Relaxed structures: HfPtSe4

Biaxial strain was applied to HfPtSe4 in the (100) plane. Positive strain is tensile. Indices refer to the conventional cell of the ordered crystal (C2/m). On the hexagonal axes of the simpler crystal in which Hf and Pt aren't told apart, (100) is of the type {0001}. The atoms and the rest of the lattice relaxed, so that the only stress is the imposed one.

HfPtSe4 (C2/m), +1.2% biaxial strain in the (100) plane, relaxed in PBE+D3(BJ) (GPAW):
{"group": "C2/m", "cell": {"a": 13.1, "b": 3.759, "c": 6.201, "beta": 115.41}, "sites": [["Hf", "2d", 0, 0.5, 0.5], ["Pt", "2a", 0, 0, 0], ["Se", "4i", 0.1265, 0.5, 0.9727], ["Se", "4i", 0.1321, 0, 0.4486]]}

HfPtSe4 (C2/m), +2.4% biaxial strain in the (100) plane, relaxed in PBE+D3(BJ) (GPAW):
{"group": "C2/m", "cell": {"a": 13.012, "b": 3.803, "c": 6.275, "beta": 116.12}, "sites": [["Hf", "2d", 0, 0.5, 0.5], ["Pt", "2a", 0, 0, 0], ["Se", "4i", 0.1262, 0.5, 0.973], ["Se", "4i", 0.1317, 0, 0.4483]]}

HfPtSe4 (C2/m), +3.6% biaxial strain in the (100) plane, relaxed in PBE+D3(BJ) (GPAW):
{"group": "C2/m", "cell": {"a": 12.923, "b": 3.848, "c": 6.349, "beta": 116.89}, "sites": [["Hf", "2d", 0, 0.5, 0.5], ["Pt", "2a", 0, 0, 0], ["Se", "4i", 0.1259, 0.5, 0.9734], ["Se", "4i", 0.1313, 0, 0.4481]]}

HfPtSe4 (C2/m), +3.6% biaxial strain in the (100) plane, other dimensions held, relaxed in PBE+D3(BJ) (GPAW):
{"group": "C2/m", "cell": {"a": 13.265, "b": 3.848, "c": 6.35, "beta": 115.46}, "sites": [["Hf", "2d", 0, 0.5, 0.5], ["Pt", "2a", 0, 0, 0], ["Se", "4i", 0.1211, 0.5, 0.967], ["Se", "4i", 0.1275, 0, 0.4412]]}
